Relaxed structures: TaMoS3Se

In TaMoS3Se, every Ta atom was replaced by V or Nb. Each began in the structure of TaMoS3Se, and the atoms and the lattice relaxed within its symmetry.

TaMoS3Se (P3m1), relaxed in PBE+D3(BJ):
{"group": "P3m1", "cell": {"a": 3.257, "c": 12.202}, "sites": [["Mo", "1a", 0, 0, 0.753], ["S", "1a", 0, 0, 0.1138], ["S", "1c", "2/3", "1/3", 0.6276], ["S", "1c", "2/3", "1/3", 0.8784], ["Se", "1a", 0, 0, 0.3857], ["Ta", "1c", "2/3", "1/3", 0.2415]]}

VMoS3Se (P3m1), spin-polarized, relaxed in PBE+D3(BJ):
{"group": "P3m1", "cell": {"a": 3.176, "c": 12.066}, "sites": [["Mo", "1a", 0, 0, 0.7544], ["S", "1a", 0, 0, 0.1208], ["S", "1c", "2/3", "1/3", 0.6253], ["S", "1c", "2/3", "1/3", 0.8833], ["Se", "1a", 0, 0, 0.3772], ["V", "1c", "2/3", "1/3", 0.2389]]}

VMoS3Se (P3m1), held on the lattice of TaMoS3Se, spin-polarized, relaxed in PBE+D3(BJ):
{"group": "P3m1", "cell": {"a": 3.257, "c": 12.204}, "sites": [["Mo", "1a", 0, 0, 0.7544], ["S", "1a", 0, 0, 0.1239], ["S", "1c", "2/3", "1/3", 0.6287], ["S", "1c", "2/3", "1/3", 0.8799], ["Se", "1a", 0, 0, 0.3742], ["V", "1c", "2/3", "1/3", 0.239]]}
